Relaxed structures: LiO4Br

In a sheet of LiO4Br, every O atom was replaced by S or Se. Each began in the structure of LiO4Br, and the atoms and the in-plane lattice relaxed within its symmetry.

A sheet of LiS4Br, unstable to distortion according to a learned potential, relaxed in PBEsol (VASP):
6
Lattice="-3.6044 0 0 0 -3.6044 0 0 0 15.3011" pbc="T T F"
S -1.111 -2.493 4.097
S -2.493 -1.111 4.097
Li -1.802 -1.802 7.651
Br 0 0 7.651
S -2.493 -2.493 11.204
S -1.111 -1.111 11.204

A sheet of LiSe4Br, unstable to distortion according to a learned potential, relaxed in PBEsol (VASP):
6
Lattice="-3.6791 0 0 0 -3.6791 0 0 0 15.4545" pbc="T T F"
Se -0.92 -2.759 3.912
Se -2.759 -0.92 3.912
Li -1.84 -1.84 7.727
Br 0 0 7.727
Se -2.759 -2.759 11.543
Se -0.92 -0.92 11.543
